Relaxed structures from a DFT study of Fe on Cd's site in CdS (F-43m)

They can include metastable forms and reference structures, such as a clean host or a free molecule. Learned potentials proposed many of the starting structures, and made any amorphous part.

A periodic cell (Cd26FeS27, atomic moments summing to 3.7 μB), relaxed in r2SCAN:
54
Lattice="-8.8163 0 8.8163 0 8.8163 8.8163 -8.8163 8.8163 0" pbc="T T T"
Cd -5.896 5.898 0.001
Cd -2.913 0.003 2.914
Cd -5.874 2.938 2.942
Cd -2.942 5.886 2.942
S -4.407 4.403 4.41
S -7.348 7.346 4.404
S -10.276 10.282 4.405
Cd -5.903 0.004 5.901
Cd -8.829 2.916 5.914
Cd -2.939 2.939 5.875
Cd -11.758 5.889 5.874
Cd -5.875 5.887 5.873
Cd -8.813 8.822 5.879
S -7.35 4.411 7.348
S -10.287 7.348 7.346
S -4.404 7.347 7.347
S -7.342 10.285 7.346
S -10.281 13.215 7.346
S -13.226 10.282 7.351
Cd -11.723 2.922 8.808
Cd -5.908 2.924 8.822
Cd -8.817 5.893 8.816
Cd -2.92 5.898 8.816
Cd -11.755 8.823 8.819
Cd -5.878 8.822 8.814
Cd -8.816 11.754 8.818
Fe -8.812 17.602 8.817
S -16.254 10.173 10.172
S -10.211 16.257 10.184
S -10.281 4.41 10.287
S -13.226 7.347 10.288
S -7.345 7.348 10.288
S -10.288 10.284 10.29
S -4.402 10.281 10.282
S -13.228 13.221 10.277
S -7.348 13.215 10.29
Cd -8.805 2.915 11.718
Cd -14.72 8.839 11.729
Cd -8.824 14.725 11.727
Cd -5.876 5.887 11.757
Cd -8.82 8.822 11.755
Cd -11.757 11.767 11.757
S -10.284 7.346 13.23
S -13.223 10.277 13.226
S -7.354 10.283 13.229
S -16.175 13.221 13.221
S -10.272 13.222 13.229
S -13.224 16.174 13.224
Cd -11.729 8.839 14.721
Cd -14.692 11.768 14.692
Cd -17.626 14.725 14.721
S -13.218 13.222 16.173
S -10.189 10.169 16.28
S -16.235 16.254 16.265

A periodic cell (Cd26FeS27, charge +2, atomic moments summing to 2.2 μB), relaxed in r2SCAN:
54
Lattice="-8.8163 0 8.8163 0 8.8163 8.8163 -8.8163 8.8163 0" pbc="T T T"
Cd -2.939 0.029 2.942
Cd -8.814 5.941 2.923
Cd -2.934 5.854 2.933
Cd -5.886 8.813 2.933
Cd -8.82 11.71 2.926
S -4.407 4.39 4.41
S -7.334 7.343 4.43
S -10.282 10.27 4.433
Cd -5.88 0.031 5.875
Cd -11.749 5.883 5.884
Cd -5.877 5.856 5.887
Cd -8.81 8.815 5.901
Cd -11.742 11.779 5.892
Cd -5.887 11.774 5.888
S -4.416 7.349 7.341
S -13.203 10.27 7.35
S -7.356 4.368 7.354
S -10.277 7.328 7.355
S -7.348 10.288 7.353
S -10.273 13.252 7.359
Cd -14.714 5.941 8.817
Cd -8.817 5.865 8.815
Cd -2.919 5.939 8.819
Cd -11.734 8.815 8.821
Cd -5.895 8.819 8.814
Cd -14.708 11.712 8.811
Cd -2.928 11.715 8.808
Cd -8.812 11.773 8.819
Fe -8.818 17.613 8.816
S -16.286 10.135 10.163
S -10.181 16.314 10.188
S -10.277 4.366 10.276
S -13.207 7.343 10.298
S -7.354 7.33 10.277
S -10.281 10.289 10.281
S -4.42 10.274 10.282
S -13.225 13.22 10.261
S -7.353 13.253 10.28
Cd -5.886 5.885 11.748
Cd -8.818 8.82 11.734
Cd -11.745 11.774 11.746
Cd -5.887 11.777 11.738
S -10.294 7.35 13.209
S -13.229 10.286 13.22
S -7.348 10.276 13.206
S -16.187 13.221 13.225
S -10.26 13.226 13.222
S -13.225 16.162 13.227
Cd -8.817 5.943 14.711
Cd -11.747 8.825 14.698
Cd -8.822 11.712 14.705
S -13.229 13.227 16.188
S -10.167 10.142 16.284
S -16.263 16.315 16.27

A periodic cell (Cd26FeS27, charge +2, atomic moments summing to 3.7 μB), relaxed in r2SCAN:
54
Lattice="-8.8163 0 8.8163 0 8.8163 8.8163 -8.8163 8.8163 0" pbc="T T T"
Cd -2.933 2.935 0.015
Cd -5.89 5.899 0.015
Cd -2.936 0.032 2.936
Cd -5.877 2.944 2.936
Cd -0.02 2.933 2.934
Cd -8.802 5.897 2.93
Cd -2.945 5.881 2.942
Cd -5.888 8.818 2.93
S -4.406 4.396 4.41
S -7.348 7.348 4.41
S -10.275 10.27 4.416
Cd -5.881 0.033 5.88
Cd -8.799 2.932 5.883
Cd -2.937 2.942 5.881
Cd -11.755 5.888 5.878
Cd -5.871 5.881 5.875
Cd -0.017 5.897 5.886
Cd -8.812 8.817 5.898
S -10.284 7.333 7.35
S -7.345 10.285 7.348
S -7.348 4.399 7.35
S -4.404 7.35 7.35
S -13.218 10.27 7.359
S -10.28 13.222 7.352
Cd -5.882 2.933 8.8
Cd -8.815 5.884 8.817
Cd -2.928 5.897 8.801
Cd -11.737 8.818 8.82
Cd -5.895 8.819 8.813
Cd -8.816 11.758 8.816
Fe -8.814 17.62 8.818
S -16.298 10.15 10.15
S -10.159 16.293 10.16
S -10.283 4.4 10.284
S -13.226 7.35 10.284
S -7.346 7.334 10.285
S -10.286 10.286 10.286
S -4.411 10.272 10.275
S -13.224 13.222 10.276
S -7.351 13.222 10.283
Cd -8.819 8.819 11.734
Cd -5.877 5.888 11.755
Cd -11.751 11.769 11.751
S -10.283 7.35 13.223
S -13.223 10.282 13.226
S -7.356 10.273 13.218
S -16.173 13.222 13.223
S -10.275 13.22 13.228
S -13.223 16.168 13.226
Cd -11.744 8.817 14.703
Cd -14.699 11.769 14.696
S -13.224 13.222 16.174
S -10.147 10.146 16.304
S -16.289 16.293 16.289

A periodic cell (Cd26FeS27, charge +4, atomic moments summing to 2.3 μB), relaxed in r2SCAN:
54
Lattice="-8.8163 0 8.8163 0 8.8163 8.8163 -8.8163 8.8163 0" pbc="T T T"
Cd -2.931 2.935 0.007
Cd -2.932 0.027 2.941
Cd -0.029 2.935 2.939
Cd -5.867 2.954 2.927
Cd -8.793 5.881 2.944
Cd -5.889 8.797 2.931
S -4.406 4.416 4.41
S -7.349 7.349 4.423
S -10.284 10.282 4.426
Cd -5.881 0.028 5.874
Cd -8.79 2.933 5.876
Cd -2.95 2.956 5.886
Cd -11.755 5.884 5.876
Cd -5.87 5.883 5.891
Cd -0.022 5.885 5.873
Cd -8.816 8.822 5.889
Cd -2.933 8.802 5.877
S -7.352 4.401 7.36
S -10.286 7.341 7.351
S -4.396 7.356 7.365
S -13.229 10.277 7.36
S -7.342 10.285 7.352
S -10.279 13.228 7.361
Cd -5.886 2.935 8.803
Cd -14.709 5.897 8.816
Cd -8.813 5.894 8.817
Cd -2.928 5.893 8.812
Cd -11.743 8.822 8.812
Cd -5.887 8.823 8.819
Cd -8.816 11.749 8.813
Fe -8.814 17.619 8.819
S -16.315 10.129 10.133
S -10.153 16.306 10.159
S -10.278 4.401 10.276
S -7.34 7.342 10.288
S -13.231 7.353 10.273
S -10.285 10.285 10.288
S -4.399 10.279 10.279
S -13.223 13.219 10.283
S -7.351 13.227 10.277
Cd -11.757 5.885 11.74
Cd -8.812 8.822 11.738
Cd -5.879 5.882 11.75
Cd -11.757 11.757 11.75
S -10.28 7.354 13.218
S -13.228 10.271 13.223
S -7.345 10.283 13.214
S -16.17 13.217 13.226
S -10.279 13.216 13.229
S -13.223 16.165 13.226
Cd -14.694 11.758 14.689
S -13.227 13.222 16.171
S -10.139 10.13 16.323
S -16.295 16.305 16.292

A periodic cell (Cd26FeS27, charge +4, atomic moments summing to 3.7 μB), relaxed in r2SCAN:
54
Lattice="-8.8163 0 8.8163 0 8.8163 8.8163 -8.8163 8.8163 0" pbc="T T T"
Cd -2.943 0.04 2.942
Cd -0.013 2.926 2.936
Cd -5.883 2.959 2.933
Cd -8.806 5.904 2.938
Cd -5.884 8.802 2.932
S -4.405 4.406 4.411
S -7.349 7.346 4.419
S -10.275 10.275 4.42
Cd -5.873 0.039 5.874
Cd -2.932 2.954 5.884
Cd -11.755 5.889 5.878
Cd -5.884 5.865 5.887
Cd -8.812 8.824 5.901
Cd -2.933 8.807 5.884
S -7.357 4.381 7.358
S -10.282 7.33 7.35
S -4.416 7.35 7.351
S -13.211 10.274 7.357
S -7.348 10.29 7.352
S -10.276 13.238 7.355
Cd -5.878 2.926 8.804
Cd -14.695 5.905 8.827
Cd -8.816 5.881 8.817
Cd -2.937 5.902 8.801
Cd -11.73 8.824 8.82
Cd -5.898 8.825 8.817
Cd -2.938 11.741 8.823
Cd -8.814 11.775 8.818
Fe -8.813 17.615 8.819
S -16.303 10.126 10.143
S -10.151 16.31 10.15
S -10.275 4.382 10.275
S -13.213 7.347 10.283
S -7.348 7.332 10.285
S -10.28 10.289 10.284
S -4.418 10.279 10.279
S -13.223 13.219 10.277
S -7.353 13.241 10.279
Cd -11.747 5.866 11.747
Cd -8.815 8.825 11.735
Cd -5.878 5.887 11.755
Cd -11.755 11.77 11.754
S -10.282 7.349 13.216
S -13.225 10.271 13.223
S -7.353 10.279 13.216
S -16.172 13.219 13.224
S -10.278 13.217 13.225
S -13.224 16.166 13.224
Cd -8.831 5.903 14.694
Cd -8.809 11.74 14.696
Cd -14.696 11.77 14.693
S -13.226 13.218 16.171
S -10.143 10.126 16.308
S -16.298 16.31 16.299

A periodic cell (Cd26FeS27, charge -2), relaxed in r2SCAN:
54
Lattice="-8.8163 0 8.8163 0 8.8163 8.8163 -8.8163 8.8163 0" pbc="T T T"
Fe -8.915 8.805 0.14
S -10.262 10.26 4.341
S -4.417 4.387 4.389
S -7.356 7.342 4.354
Cd -2.944 2.898 5.83
Cd -8.815 8.807 5.844
Cd -5.885 5.9 5.851
S -7.344 4.408 7.32
S -10.291 7.348 7.344
S -4.384 7.332 7.329
S -13.241 10.283 7.338
S -7.345 10.263 7.332
S -10.296 13.176 7.312
Cd -8.819 5.862 8.804
Cd -11.79 8.812 8.816
Cd -5.856 8.805 8.796
Cd -8.828 11.74 8.803
Cd -11.74 14.669 8.812
Cd -5.924 2.931 8.853
S -16.314 10.14 10.043
S -10.145 16.174 10.093
S -4.361 10.262 10.248
S -10.291 4.382 10.27
S -13.262 7.333 10.276
S -7.352 7.345 10.279
S -10.303 10.268 10.286
S -13.241 13.224 10.301
S -7.34 13.181 10.271
Cd -11.768 5.88 11.734
Cd -14.77 8.902 11.666
Cd -17.547 11.714 11.66
Cd -5.864 11.713 11.731
Cd -8.848 14.685 11.699
Cd -11.676 17.558 11.653
Cd -8.834 8.809 11.771
Cd -11.773 11.756 11.775
Cd -14.694 14.712 11.78
S -10.299 7.324 13.233
S -13.233 10.257 13.226
S -7.362 10.284 13.226
S -16.191 13.237 13.236
S -10.296 13.228 13.234
S -13.247 16.23 13.242
Cd -14.684 11.767 14.677
Cd -11.787 14.706 14.685
Cd -6.01 8.79 14.802
Cd -11.678 8.891 14.756
Cd -8.901 11.71 14.754
Cd -17.6 14.771 14.786
S -13.244 13.235 16.186
S -10.047 10.069 16.341
S -16.438 16.389 16.416
Cd -11.663 11.691 17.516
Cd -14.811 14.769 17.573

A periodic cell (Cd26FeS27, charge -2, atomic moments summing to 3.5 μB), relaxed in r2SCAN:
54
Lattice="-8.8163 0 8.8163 0 8.8163 8.8163 -8.8163 8.8163 0" pbc="T T T"
S -4.408 4.405 4.409
S -7.344 7.348 4.398
S -10.282 10.281 4.402
Cd -2.937 2.94 5.877
Cd -5.877 5.89 5.876
Cd -8.814 8.819 5.872
S -7.34 4.404 7.342
S -10.285 7.342 7.348
S -4.397 7.347 7.345
S -13.229 10.282 7.349
S -7.345 10.285 7.347
S -10.288 13.225 7.345
Cd -8.816 5.87 8.816
Cd -11.761 8.82 8.819
Cd -5.872 8.819 8.813
Cd -14.742 11.716 8.848
Cd -8.817 11.77 8.816
Cd -11.711 14.742 8.849
Fe -8.815 17.614 8.816
S -16.277 10.174 10.173
S -10.184 16.267 10.191
S -10.29 4.404 10.292
S -13.233 7.348 10.29
S -7.346 7.342 10.287
S -10.286 10.285 10.288
S -4.401 10.281 10.284
S -13.225 13.221 10.268
S -7.343 13.225 10.289
Cd -14.737 8.858 11.711
Cd -17.599 11.718 11.706
Cd -8.847 14.738 11.714
Cd -11.718 17.614 11.717
Cd -11.756 5.89 11.756
Cd -8.82 8.819 11.761
Cd -11.762 11.77 11.759
Cd -5.879 11.755 11.754
Cd -14.691 14.688 11.757
S -10.288 7.347 13.236
S -13.223 10.271 13.226
S -7.348 10.281 13.232
S -16.179 13.221 13.224
S -10.27 13.22 13.227
S -13.223 16.171 13.225
Cd -11.711 8.859 14.739
Cd -8.848 11.719 14.741
Cd -14.688 11.77 14.689
Cd -17.601 14.74 14.737
Cd -11.759 14.688 14.692
Cd -14.73 17.615 14.731
S -13.222 13.22 16.181
S -10.167 10.177 16.279
S -16.26 16.268 16.261
Cd -11.706 11.717 17.6
Cd -14.736 14.741 17.601

A periodic cell (Cd26FeS27, charge -1, atomic moments summing to 3 μB), relaxed in r2SCAN:
54
Lattice="-8.8163 0 8.8163 0 8.8163 8.8163 -8.8163 8.8163 0" pbc="T T T"
Cd -5.88 2.942 2.939
S -4.407 4.405 4.409
S -7.345 7.349 4.396
S -10.286 10.28 4.4
Cd -2.936 2.943 5.876
Cd -5.879 5.893 5.873
Cd -8.815 8.821 5.868
S -7.34 4.405 7.342
S -10.284 7.343 7.347
S -4.4 7.347 7.344
S -13.226 10.282 7.348
S -7.346 10.284 7.345
S -10.287 13.225 7.346
Cd -8.817 5.871 8.816
Cd -11.76 8.821 8.819
Cd -5.873 8.82 8.813
Cd -14.742 11.718 8.846
Cd -8.817 11.769 8.816
Cd -11.716 14.741 8.847
Fe -8.815 17.612 8.816
S -16.277 10.175 10.171
S -10.187 16.261 10.193
S -10.29 4.404 10.292
S -13.23 7.347 10.29
S -7.347 7.343 10.288
S -10.285 10.284 10.29
S -4.404 10.281 10.287
S -13.227 13.22 10.272
S -7.344 13.225 10.288
Cd -14.737 8.858 11.708
Cd -17.601 11.718 11.705
Cd -8.848 14.735 11.715
Cd -11.719 17.616 11.715
Cd -11.753 5.892 11.759
Cd -8.819 8.821 11.764
Cd -11.763 11.77 11.761
Cd -14.691 14.691 11.758
S -10.286 7.348 13.239
S -13.223 10.268 13.226
S -7.344 10.28 13.234
S -16.177 13.219 13.222
S -10.272 13.218 13.23
S -13.223 16.173 13.225
Cd -11.71 8.86 14.742
Cd -8.846 11.719 14.742
Cd -14.687 11.77 14.686
Cd -17.601 14.738 14.736
Cd -11.758 14.691 14.691
Cd -14.729 17.617 14.734
S -13.22 13.218 16.178
S -10.166 10.178 16.281
S -16.257 16.261 16.259
Cd -11.707 11.717 17.603
Cd -14.732 14.739 17.602

A periodic cell (Cd26FeS27, charge +1, atomic moments summing to 4.5 μB), relaxed in r2SCAN:
54
Lattice="-8.8163 0 8.8163 0 8.8163 8.8163 -8.8163 8.8163 0" pbc="T T T"
Cd -2.923 2.937 0.021
Cd -5.895 5.895 0.017
Cd -2.923 0.029 2.93
Cd -5.878 2.943 2.936
Cd -0.018 2.936 2.932
Cd -8.796 5.894 2.93
Cd -2.946 5.881 2.942
Cd -5.897 8.815 2.924
S -4.407 4.398 4.41
S -7.349 7.351 4.41
S -10.271 10.276 4.416
Cd -5.894 0.029 5.886
Cd -8.801 2.935 5.884
Cd -2.938 2.942 5.881
Cd -11.755 5.886 5.88
Cd -5.871 5.881 5.874
Cd -0.021 5.894 5.886
Cd -8.809 8.816 5.899
Cd -5.878 11.76 5.881
S -10.288 7.344 7.348
S -4.402 7.351 7.35
S -7.34 10.283 7.348
S -7.356 4.409 7.35
S -13.226 10.276 7.357
S -10.275 13.218 7.356
Cd -5.893 2.938 8.794
Cd -8.816 5.901 8.816
Cd -2.923 5.894 8.798
Cd -11.746 8.816 8.819
Cd -5.886 8.817 8.814
Cd -8.815 11.739 8.816
Fe -8.813 17.614 8.819
S -16.31 10.147 10.138
S -10.156 16.292 10.159
S -10.275 4.409 10.283
S -7.342 7.343 10.286
S -13.229 7.351 10.284
S -10.29 10.284 10.285
S -4.405 10.277 10.278
S -13.225 13.223 10.274
S -7.354 13.219 10.28
Cd -8.822 8.816 11.733
Cd -5.878 5.886 11.753
Cd -11.755 11.759 11.752
S -10.281 7.352 13.224
S -13.224 10.276 13.226
S -7.36 10.277 13.219
S -16.17 13.223 13.226
S -10.278 13.223 13.225
S -13.223 16.176 13.225
Cd -11.736 8.814 14.708
S -13.222 13.223 16.177
S -10.133 10.141 16.316
S -16.293 16.292 16.29

A periodic cell (Cd26FeS27, charge +3, atomic moments summing to 1 μB), relaxed in r2SCAN:
54
Lattice="-8.8163 0 8.8163 0 8.8163 8.8163 -8.8163 8.8163 0" pbc="T T T"
Cd -2.966 2.969 0.064
Cd -5.862 5.867 0.053
Cd -5.877 2.954 2.94
Cd -2.946 5.885 2.939
Cd -2.967 0.067 2.97
Cd -0.072 2.979 2.98
Cd -8.757 5.864 2.962
Cd -5.851 8.754 2.969
S -4.406 4.407 4.41
S -7.362 7.358 4.416
S -10.265 10.265 4.42
Cd -5.853 0.064 5.847
Cd -8.744 2.983 5.832
Cd -2.97 8.754 5.842
Cd -2.939 2.953 5.876
Cd -11.747 5.886 5.891
Cd -5.871 5.884 5.876
Cd -0.057 5.865 5.854
Cd -8.812 8.818 5.927
Cd -5.882 11.747 5.889
S -10.29 7.337 7.344
S -7.341 10.289 7.346
S -7.362 4.408 7.362
S -4.406 7.363 7.367
S -13.219 10.264 7.363
S -10.264 13.221 7.363
Cd -5.85 2.969 8.751
Cd -8.817 5.923 8.816
Cd -2.954 5.864 8.76
Cd -11.709 8.819 8.818
Cd -5.923 8.821 8.816
Cd -8.815 11.719 8.817
Fe -8.816 17.611 8.822
S -16.397 10.038 10.041
S -10.086 16.402 10.067
S -10.269 4.408 10.272
S -7.341 7.337 10.29
S -13.223 7.362 10.268
S -10.289 10.289 10.288
S -4.411 10.267 10.271
S -13.22 13.22 10.284
S -7.365 13.222 10.27
Cd -5.885 5.888 11.743
Cd -8.819 8.82 11.705
Cd -11.748 11.746 11.745
S -10.267 7.36 13.219
S -13.225 10.287 13.223
S -7.365 10.267 13.215
S -16.157 13.222 13.231
S -10.291 13.224 13.218
S -13.223 16.155 13.226
S -13.227 13.221 16.167
S -10.047 10.031 16.411
S -16.364 16.402 16.388

A periodic cell (Cd26FeS27, charge +3, atomic moments summing to 4.5 μB), relaxed in r2SCAN:
54
Lattice="-8.8163 0 8.8163 0 8.8163 8.8163 -8.8163 8.8163 0" pbc="T T T"
Cd -2.931 2.933 0.014
Cd -5.887 5.897 0.013
Cd -2.934 0.028 2.934
Cd -5.876 2.945 2.94
Cd -0.015 2.933 2.931
Cd -8.805 5.896 2.928
S -4.407 4.404 4.409
S -7.351 7.348 4.407
S -10.277 10.272 4.413
Cd -5.882 0.028 5.883
Cd -8.803 2.933 5.886
Cd -2.939 2.945 5.877
Cd -11.758 5.891 5.875
Cd -5.878 5.883 5.877
Cd -0.014 5.896 5.888
Cd -8.816 8.824 5.891
Cd -2.925 8.819 5.891
S -10.285 7.333 7.347
S -7.346 10.281 7.348
S -7.351 4.4 7.352
S -4.408 7.349 7.352
S -13.218 10.272 7.356
S -10.28 13.218 7.352
Cd -5.884 2.933 8.8
Cd -8.816 5.889 8.816
Cd -2.929 5.896 8.802
Cd -11.739 8.825 8.817
Cd -5.892 8.824 8.817
Cd -8.815 11.761 8.817
Fe -8.814 17.619 8.818
S -16.297 10.151 10.15
S -10.156 16.29 10.155
S -10.28 4.4 10.281
S -13.223 7.349 10.282
S -7.346 7.333 10.287
S -10.284 10.281 10.288
S -4.411 10.273 10.278
S -13.225 13.218 10.277
S -7.35 13.22 10.283
Cd -14.707 8.82 11.74
Cd -8.816 8.824 11.742
Cd -11.755 5.883 11.754
Cd -5.875 5.89 11.758
Cd -11.754 11.771 11.753
S -10.28 7.348 13.226
S -13.223 10.273 13.225
S -7.354 10.274 13.222
S -16.172 13.218 13.224
S -10.277 13.216 13.227
S -13.224 16.168 13.225
Cd -14.695 11.771 14.694
S -13.222 13.217 16.173
S -10.148 10.147 16.303
S -16.292 16.29 16.294

A periodic cell (Cd63FeS64, atomic moments summing to 3.7 μB), relaxed in r2SCAN:
128
Lattice="-11.755 0 11.755 0 11.755 11.755 -11.755 11.755 0" pbc="T T T"
Cd -5.873 2.936 2.936
Cd -5.881 8.821 2.938
S -4.405 4.403 4.407
S -7.348 7.343 4.408
S -10.29 10.29 4.395
S -13.219 13.216 4.396
Cd -5.877 5.876 5.877
Cd -14.692 8.821 5.872
Cd -8.822 8.823 5.867
Cd -11.754 11.756 5.873
Cd -14.687 14.689 5.869
S -7.349 4.403 7.348
S -10.286 7.344 7.343
S -4.406 7.343 7.347
S -13.223 10.285 7.346
S -7.347 10.284 7.342
S -16.163 13.221 7.342
S -10.285 13.22 7.346
S -13.222 16.161 7.343
Cd -5.882 2.936 8.818
Cd -14.692 5.875 8.818
Cd -8.822 5.874 8.818
Cd -17.638 8.821 8.818
Cd -11.754 8.818 8.813
Cd -5.875 8.821 8.816
Cd -14.695 11.757 8.814
Cd -8.815 11.756 8.814
Cd -11.756 14.694 8.814
Cd -14.688 17.637 8.818
Cd -8.82 17.639 8.819
Cd -11.762 2.903 8.858
Cd -20.609 11.75 8.857
S -10.29 4.399 10.294
S -13.225 7.348 10.285
S -7.346 7.342 10.285
S -16.164 10.285 10.286
S -10.285 10.284 10.285
S -4.403 10.283 10.288
S -19.108 13.222 10.29
S -13.224 13.222 10.285
S -7.345 13.221 10.286
S -16.165 16.163 10.286
S -10.285 16.158 10.286
S -13.221 19.107 10.294
Cd -11.755 5.883 11.755
Cd -14.696 8.818 11.756
Cd -8.814 8.818 11.753
Cd -17.638 11.756 11.755
Cd -11.755 11.756 11.755
Cd -5.873 11.756 11.754
Cd -20.622 14.646 11.765
Cd -14.696 14.694 11.754
Cd -8.814 14.694 11.756
Cd -17.636 17.632 11.764
Cd -11.755 17.632 11.755
Cd -14.652 20.616 11.763
Fe -11.755 23.494 11.755
S -22.159 13.108 13.135
S -13.107 22.138 13.139
S -13.22 4.399 13.215
S -16.164 7.342 13.225
S -10.285 7.348 13.225
S -19.107 10.284 13.222
S -13.225 10.284 13.226
S -7.346 10.284 13.224
S -16.165 13.221 13.224
S -10.285 13.222 13.225
S -4.402 13.222 13.219
S -19.131 16.134 13.211
S -13.225 16.158 13.225
S -7.345 16.163 13.224
S -16.141 19.122 13.211
S -10.288 19.107 13.216
Cd -11.748 2.902 14.65
Cd -14.688 5.873 14.69
Cd -8.819 5.875 14.691
Cd -11.756 8.818 14.696
Cd -5.873 8.821 14.691
Cd -2.901 11.749 14.651
Cd -20.608 11.768 14.652
Cd -14.696 11.756 14.695
Cd -8.815 11.757 14.695
Cd -17.638 14.694 14.691
Cd -11.755 14.694 14.696
Cd -14.691 17.639 14.69
Cd -8.822 17.637 14.691
Cd -11.759 20.603 14.659
S -19.123 13.213 16.143
S -22.05 16.139 16.14
S -13.216 19.117 16.145
S -16.142 22.049 16.142
S -13.224 7.344 16.167
S -16.163 10.284 16.168
S -10.287 10.285 16.165
S -13.225 13.221 16.165
S -7.346 13.222 16.167
S -16.162 16.161 16.162
S -10.287 16.161 16.167
S -19.103 19.101 16.162
Cd -14.689 8.823 17.641
Cd -8.819 8.821 17.637
Cd -17.633 11.768 17.632
Cd -11.757 11.756 17.637
Cd -20.575 14.694 17.627
Cd -14.692 14.694 17.637
Cd -8.824 14.688 17.641
Cd -23.499 17.632 17.63
Cd -17.633 17.635 17.632
Cd -11.766 17.632 17.634
Cd -17.633 23.501 17.632
S -13.22 10.289 19.114
S -16.141 13.213 19.123
S -10.291 13.216 19.114
S -13.215 16.139 19.125
S -19.104 16.161 19.103
S -22.049 19.118 19.119
S -16.162 19.102 19.103
S -19.122 22.049 19.122
Cd -14.656 11.768 20.613
Cd -17.628 14.694 20.573
Cd -23.506 20.604 20.605
S -13.103 13.108 22.129
S -16.134 16.133 22.053
S -19.124 19.122 22.054
S -22.156 22.14 22.125
Cd -14.642 14.645 23.497
Cd -17.63 17.631 23.499
Cd -20.614 20.616 23.5

A periodic cell (Cd63FeS64, charge +1, atomic moments summing to 4.5 μB), relaxed in r2SCAN:
128
Lattice="-11.755 0 11.755 0 11.755 11.755 -11.755 11.755 0" pbc="T T T"
Cd -2.921 2.926 0.02
Cd -8.836 8.836 0.018
Fe -11.755 11.752 0
Cd -2.92 0.023 2.924
Cd -5.88 2.943 2.94
Cd -0.019 2.926 2.924
Cd -8.815 5.876 2.94
Cd -2.942 5.884 2.941
Cd -11.736 8.835 2.922
Cd -5.877 8.818 2.941
Cd -8.837 11.743 2.92
S -4.405 4.404 4.406
S -7.349 7.347 4.406
S -10.293 10.295 4.408
S -13.212 13.215 4.41
Cd -8.815 2.943 5.873
Cd -2.94 2.942 5.882
Cd -5.877 5.878 5.877
Cd -14.691 8.823 5.88
Cd -8.813 8.817 5.88
Cd -2.943 8.818 5.874
Cd -11.752 11.756 5.904
Cd -8.818 14.695 5.881
S -7.35 4.404 7.349
S -10.291 7.347 7.346
S -4.405 7.348 7.349
S -7.344 10.291 7.347
S -16.164 13.219 7.347
S -13.218 16.163 7.347
S -13.226 10.284 7.353
S -10.281 13.226 7.353
Cd -8.835 0.023 8.831
Cd -11.738 2.926 8.831
Cd -5.876 2.942 8.815
Cd -14.692 5.884 8.819
Cd -8.814 5.884 8.813
Cd -2.941 5.876 8.815
Cd -17.633 8.824 8.819
Cd -11.751 8.822 8.82
Cd -5.878 8.818 8.814
Cd -0.019 8.835 8.832
Cd -2.919 11.742 8.834
Cd -14.692 11.761 8.82
Cd -8.817 11.754 8.82
Cd -11.758 14.692 8.82
Cd -5.878 14.695 8.82
Cd -8.82 17.634 8.82
S -10.297 4.409 10.294
S -7.345 7.346 10.29
S -13.228 7.353 10.284
S -16.16 10.284 10.284
S -10.286 10.287 10.287
S -4.404 10.295 10.294
S -19.105 13.214 10.296
S -13.223 13.222 10.288
S -7.349 13.226 10.284
S -16.165 16.163 10.29
S -10.282 16.157 10.284
S -13.214 19.101 10.295
Cd -8.835 2.926 11.734
Cd -2.92 8.835 11.736
Cd -11.755 5.906 11.754
Cd -14.693 8.823 11.758
Cd -8.818 8.823 11.751
Cd -17.612 11.756 11.756
Cd -11.755 11.757 11.755
Cd -5.898 11.757 11.754
Cd -14.692 14.692 11.751
Cd -8.818 14.692 11.758
Cd -17.633 17.636 11.761
Cd -11.755 17.609 11.755
S -22.18 13.089 13.084
S -13.09 22.175 13.091
S -13.214 4.409 13.216
S -16.165 7.346 13.22
S -10.282 7.353 13.226
S -19.106 10.295 13.217
S -13.224 10.287 13.223
S -7.349 10.284 13.226
S -16.161 13.226 13.226
S -10.286 13.222 13.222
S -4.405 13.215 13.215
S -19.127 16.14 13.216
S -13.227 16.157 13.226
S -7.345 16.163 13.22
S -16.139 19.126 13.216
S -10.295 19.101 13.216
Cd -8.819 5.884 14.691
Cd -11.759 8.822 14.69
Cd -5.877 8.824 14.69
Cd -14.693 11.754 14.689
Cd -8.818 11.761 14.689
Cd -17.633 14.694 14.689
Cd -11.752 14.693 14.689
Cd -14.691 17.634 14.69
S -19.127 13.217 16.139
S -22.046 16.141 16.14
S -13.218 19.126 16.14
S -16.139 22.049 16.14
S -13.219 7.347 16.164
S -16.165 10.291 16.163
S -10.283 10.284 16.157
S -13.228 13.227 16.157
S -7.345 13.219 16.163
S -16.164 16.163 16.161
S -10.291 16.163 16.163
S -19.102 19.105 16.161
Cd -8.82 8.823 17.63
Cd -17.633 11.766 17.632
Cd -11.758 11.757 17.605
Cd -14.693 14.695 17.628
Cd -23.503 17.636 17.633
Cd -17.633 17.637 17.632
Cd -11.762 17.636 17.632
Cd -17.633 23.506 17.632
S -13.216 10.295 19.102
S -16.138 13.217 19.126
S -10.298 13.215 19.101
S -13.219 16.14 19.125
S -19.101 16.163 19.104
S -22.047 19.125 19.125
S -16.163 19.105 19.104
S -19.126 22.049 19.125
S -16.138 16.14 22.05
S -19.126 19.126 22.049
S -13.083 13.087 22.182
S -22.175 22.175 22.174
Cd -17.633 17.636 23.503
